Relaxed structures: SrBaZr2O6

The Sr and Ba atoms of SrBaZr2O6 were arranged in different patterns on the sites that they share. All patterns used one cell of 20 atoms with 4 of these sites, and the atoms and the lattice relaxed.

SrBaZr2O6 (Amm2), relaxed in r2SCAN:
{"group": "Amm2", "cell": {"a": 8.35, "b": 5.905, "c": 5.91}, "sites": [["Ba", "2b", 0.5, 0, 0.019], ["O", "2a", 0, 0, 0.5301], ["O", "2b", 0.5, 0, 0.5235], ["O", "8f", 0.2435, 0.2484, 0.7741], ["Sr", "2a", 0, 0, 0.0062], ["Zr", "4c", 0.2467, 0, 0.5193]]}

SrBaZr2O6 (Fm-3m), relaxed in r2SCAN:
{"group": "Fm-3m", "cell": {"a": 8.354}, "sites": [["Ba", "4a", 0, 0, 0], ["O", "24d", 0, 0.25, 0.25], ["Sr", "4b", 0, 0, 0.5], ["Zr", "8c", 0.25, 0.25, 0.25]]}
